Relaxed structures: SnPt2S4Se2

Biaxial strain was applied to SnPt2S4Se2 in the (0001) plane. Positive strain is tensile. The atoms and the rest of the lattice relaxed, so that the only stress is the imposed one.

SnPt2S4Se2 (P3m1), relaxed in HSE06+D3 (VASP):
{"group": "P3m1", "cell": {"a": 3.619, "c": 16.693}, "sites": [["Pt", "1a", 0, 0, 0.6742], ["Pt", "1a", 0, 0, 0.9886], ["S", "1b", "1/3", "2/3", 0.0586], ["S", "1b", "1/3", "2/3", 0.4255], ["S", "1c", "2/3", "1/3", 0.603], ["S", "1c", "2/3", "1/3", 0.9191], ["Se", "1b", "1/3", "2/3", 0.7526], ["Se", "1c", "2/3", "1/3", 0.2405], ["Sn", "1a", 0, 0, 0.3378]]}

SnPt2S4Se2 (P3m1), relaxed in rev-vdW-DF2 (VASP):
{"group": "P3m1", "cell": {"a": 3.674, "c": 15.912}, "sites": [["Pt", "1a", 0, 0, 0.6747], ["Pt", "1a", 0, 0, 0.9865], ["S", "1b", "1/3", "2/3", 0.061], ["S", "1b", "1/3", "2/3", 0.4334], ["S", "1c", "2/3", "1/3", 0.5992], ["S", "1c", "2/3", "1/3", 0.9128], ["Se", "1b", "1/3", "2/3", 0.7579], ["Se", "1c", "2/3", "1/3", 0.2352], ["Sn", "1a", 0, 0, 0.3394]]}

SnPt2S4Se2 (P3m1), -0.75% biaxial strain in the (0001) plane, relaxed in HSE06+D3 (VASP):
{"group": "P3m1", "cell": {"a": 3.591, "c": 16.885}, "sites": [["Pt", "1a", 0, 0, 0.673], ["Pt", "1a", 0, 0, 0.99], ["S", "1b", "1/3", "2/3", 0.06], ["S", "1b", "1/3", "2/3", 0.4249], ["S", "1c", "2/3", "1/3", 0.6017], ["S", "1c", "2/3", "1/3", 0.9204], ["Se", "1b", "1/3", "2/3", 0.7515], ["Se", "1c", "2/3", "1/3", 0.2409], ["Sn", "1a", 0, 0, 0.3377]]}

SnPt2S4Se2 (P3m1), -0.75% biaxial strain in the (0001) plane, relaxed in rev-vdW-DF2 (VASP):
{"group": "P3m1", "cell": {"a": 3.647, "c": 16.116}, "sites": [["Pt", "1a", 0, 0, 0.6741], ["Pt", "1a", 0, 0, 0.9873], ["S", "1b", "1/3", "2/3", 0.0616], ["S", "1b", "1/3", "2/3", 0.4325], ["S", "1c", "2/3", "1/3", 0.5987], ["S", "1c", "2/3", "1/3", 0.9137], ["Se", "1b", "1/3", "2/3", 0.7572], ["Se", "1c", "2/3", "1/3", 0.2358], ["Sn", "1a", 0, 0, 0.3392]]}

SnPt2S4Se2 (P3m1), -0.75% biaxial strain in the (0001) plane, relaxed in r2SCAN+D3(BJ) (VASP):
{"group": "P3m1", "cell": {"a": 3.611, "c": 16.605}, "sites": [["Pt", "1a", 0, 0, 0.6724], ["Pt", "1a", 0, 0, 0.9898], ["S", "1b", "1/3", "2/3", 0.062], ["S", "1b", "1/3", "2/3", 0.4276], ["S", "1c", "2/3", "1/3", 0.5992], ["S", "1c", "2/3", "1/3", 0.9182], ["Se", "1b", "1/3", "2/3", 0.753], ["Se", "1c", "2/3", "1/3", 0.2395], ["Sn", "1a", 0, 0, 0.3383]]}

SnPt2S4Se2 (P3m1), +0.75% biaxial strain in the (0001) plane, relaxed in HSE06+D3 (VASP):
{"group": "P3m1", "cell": {"a": 3.646, "c": 16.484}, "sites": [["Pt", "1a", 0, 0, 0.6755], ["Pt", "1a", 0, 0, 0.9874], ["S", "1b", "1/3", "2/3", 0.0574], ["S", "1b", "1/3", "2/3", 0.4261], ["S", "1c", "2/3", "1/3", 0.6042], ["S", "1c", "2/3", "1/3", 0.9179], ["Se", "1b", "1/3", "2/3", 0.7538], ["Se", "1c", "2/3", "1/3", 0.2399], ["Sn", "1a", 0, 0, 0.3378]]}

SnPt2S4Se2 (P3m1), +0.75% biaxial strain in the (0001) plane, relaxed in rev-vdW-DF2 (VASP):
{"group": "P3m1", "cell": {"a": 3.702, "c": 15.698}, "sites": [["Pt", "1a", 0, 0, 0.6749], ["Pt", "1a", 0, 0, 0.9861], ["S", "1b", "1/3", "2/3", 0.0606], ["S", "1b", "1/3", "2/3", 0.4343], ["S", "1c", "2/3", "1/3", 0.5993], ["S", "1c", "2/3", "1/3", 0.9123], ["Se", "1b", "1/3", "2/3", 0.7581], ["Se", "1c", "2/3", "1/3", 0.2347], ["Sn", "1a", 0, 0, 0.3397]]}

SnPt2S4Se2 (P3m1), +0.75% biaxial strain in the (0001) plane, relaxed in r2SCAN+D3(BJ) (VASP):
{"group": "P3m1", "cell": {"a": 3.665, "c": 16.222}, "sites": [["Pt", "1a", 0, 0, 0.6741], ["Pt", "1a", 0, 0, 0.988], ["S", "1b", "1/3", "2/3", 0.0601], ["S", "1b", "1/3", "2/3", 0.4288], ["S", "1c", "2/3", "1/3", 0.6008], ["S", "1c", "2/3", "1/3", 0.9165], ["Se", "1b", "1/3", "2/3", 0.7545], ["Se", "1c", "2/3", "1/3", 0.2386], ["Sn", "1a", 0, 0, 0.3386]]}

SnPt2S4Se2 (P3m1), +1.5% biaxial strain in the (0001) plane, relaxed in HSE06+D3 (VASP):
{"group": "P3m1", "cell": {"a": 3.673, "c": 16.278}, "sites": [["Pt", "1a", 0, 0, 0.6765], ["Pt", "1a", 0, 0, 0.9861], ["S", "1b", "1/3", "2/3", 0.0561], ["S", "1b", "1/3", "2/3", 0.427], ["S", "1c", "2/3", "1/3", 0.6051], ["S", "1c", "2/3", "1/3", 0.9166], ["Se", "1b", "1/3", "2/3", 0.7547], ["Se", "1c", "2/3", "1/3", 0.2396], ["Sn", "1a", 0, 0, 0.3383]]}

SnPt2S4Se2 (P3m1), +1.5% biaxial strain in the (0001) plane, relaxed in rev-vdW-DF2 (VASP):
{"group": "P3m1", "cell": {"a": 3.729, "c": 15.499}, "sites": [["Pt", "1a", 0, 0, 0.6751], ["Pt", "1a", 0, 0, 0.9858], ["S", "1b", "1/3", "2/3", 0.0605], ["S", "1b", "1/3", "2/3", 0.435], ["S", "1c", "2/3", "1/3", 0.5994], ["S", "1c", "2/3", "1/3", 0.912], ["Se", "1b", "1/3", "2/3", 0.7584], ["Se", "1c", "2/3", "1/3", 0.234], ["Sn", "1a", 0, 0, 0.3398]]}

SnPt2S4Se2 (P3m1), +1.5% biaxial strain in the (0001) plane, relaxed in r2SCAN+D3(BJ) (VASP):
{"group": "P3m1", "cell": {"a": 3.692, "c": 16.007}, "sites": [["Pt", "1a", 0, 0, 0.6751], ["Pt", "1a", 0, 0, 0.9865], ["S", "1b", "1/3", "2/3", 0.0588], ["S", "1b", "1/3", "2/3", 0.43], ["S", "1c", "2/3", "1/3", 0.6016], ["S", "1c", "2/3", "1/3", 0.915], ["Se", "1b", "1/3", "2/3", 0.7554], ["Se", "1c", "2/3", "1/3", 0.2383], ["Sn", "1a", 0, 0, 0.3392]]}

SnPt2S4Se2 (P3m1), +1.5% biaxial strain in the (0001) plane, other dimensions held, relaxed in HSE06+D3 (VASP):
{"group": "P3m1", "cell": {"a": 3.673, "c": 16.684}, "sites": [["Pt", "1a", 0, 0, 0.6763], ["Pt", "1a", 0, 0, 0.9866], ["S", "1b", "1/3", "2/3", 0.0551], ["S", "1b", "1/3", "2/3", 0.4246], ["S", "1c", "2/3", "1/3", 0.6065], ["S", "1c", "2/3", "1/3", 0.9186], ["Se", "1b", "1/3", "2/3", 0.7529], ["Se", "1c", "2/3", "1/3", 0.2416], ["Sn", "1a", 0, 0, 0.3379]]}

SnPt2S4Se2 (P3m1), +1.5% biaxial strain in the (0001) plane, other dimensions held, relaxed in rev-vdW-DF2 (VASP):
{"group": "P3m1", "cell": {"a": 3.729, "c": 15.906}, "sites": [["Pt", "1a", 0, 0, 0.6757], ["Pt", "1a", 0, 0, 0.9853], ["S", "1b", "1/3", "2/3", 0.0582], ["S", "1b", "1/3", "2/3", 0.4328], ["S", "1c", "2/3", "1/3", 0.6017], ["S", "1c", "2/3", "1/3", 0.9132], ["Se", "1b", "1/3", "2/3", 0.757], ["Se", "1c", "2/3", "1/3", 0.2364], ["Sn", "1a", 0, 0, 0.3398]]}

SnPt2S4Se2 (P3m1), +1.5% biaxial strain in the (0001) plane, other dimensions held, relaxed in r2SCAN+D3(BJ) (VASP):
{"group": "P3m1", "cell": {"a": 3.692, "c": 16.411}, "sites": [["Pt", "1a", 0, 0, 0.6745], ["Pt", "1a", 0, 0, 0.9874], ["S", "1b", "1/3", "2/3", 0.0581], ["S", "1b", "1/3", "2/3", 0.4276], ["S", "1c", "2/3", "1/3", 0.6026], ["S", "1c", "2/3", "1/3", 0.9174], ["Se", "1b", "1/3", "2/3", 0.7532], ["Se", "1c", "2/3", "1/3", 0.2403], ["Sn", "1a", 0, 0, 0.3388]]}
